Ta2PdAuAl2 (C2/m)

This crystal was built from ZrCuAl (Imma) by replacing 50% of the Cu by Pd in an ordered pattern, then replacing Zr by Ta, then replacing Cu by Au.

r2SCAN: meta-GGA DFT (our DFT code), gave the structure
HSE06: hybrid DFT (our DFT code), relaxed for itself
PBEsol: plane-wave DFT (our DFT code), relaxed for itself
SevenNet-l3i5: machine-learned potential, relaxed for itself

Computing times, on virtual CPUs of a shared AMD EPYC server
Method | k-points | One run
r2SCAN (our DFT code) | 9×9×9 | 1.9 min on 1 CPU
PBEsol (our DFT code) | 9×9×9 | 63 s on 1 CPU
mBEEF (VASP) | 9×9×9 | not given
r2SCAN+rVV10 (our DFT code) | 9×9×9 | 60 s on 1 CPU
HSE03 (our DFT code) | 7×7×7 | 56 s on 4 CPUs
HSE06 (our DFT code) | 7×7×7 | 50 s on 4 CPUs
SevenNet-l3i5 | n/a | under 1 s on 1 CPU
PBEsol+DMFT (w2dynamics) | 8×8×8 | not given
One run is the wall time to compute the 6-atom cell from scratch, at fixed geometry with those k-points, plus any analysis of its bands, orbitals and charges, which differs between methods. DMFT's k-points and times are for primitive cells, which can have fewer atoms, and one run covers its bands and all the iterations of its loop.

HSE06 tends to make a metal's bands too wide and its moments too large, so a GGA is often nearer to measurement. The density of states is a broadened average over interpolated bands, and can be 20% or more from the value at the Fermi level itself.

The crystal is monoclinic (C2/m). Its primitive cell in fractional coordinates:
a, b, c = 5.138, 5.138, 5.166 Å; α, β, γ = 121.09°, 121.09°, 60.34°
Al 0 0 0
Al 0.5 0.5 0
Pd 0 0.5 0.5
Au 0 0.5 0
Ta 0.6196 0.1196 0.3685
Ta 0.3804 0.8804 0.6315

Property | r2SCAN | HSE06 | PBEsol | SevenNet-l3i5
Formation energy (eV/atom) | −0.385 | −0.421 | −0.377 | −0.359
Volume per atom (Å³) | 15.84 | 15.81 | 15.65 | 16.39
Bulk modulus (GPa) | n/a | n/a | 196 | 180
Density of states at E_F (states/eV per atom) | 0.55 | 0.42 | 0.58 | n/a
Shear modulus (GPa) | n/a | n/a | 106 | 63
Debye temperature from elasticity (K) | n/a | n/a | 383 | 300
Highest phonon at Γ (cm⁻¹) | 489 | 482 | 491 | 485

It has no band gap in r2SCAN. It has none in HSE03 or HSE06 either. Dynamical mean-field theory (PBEsol+DMFT in w2dynamics; U = 5.1 eV and J = 0.7 eV on Pd d) describes the paramagnet at 600 K. Such results depend on U and J. The paramagnet is a Fermi liquid. It has a mass enhancement of 1.0 and no large unscreened d moment.

At 0 K, r2SCAN finds no imaginary vibration at the zone centre.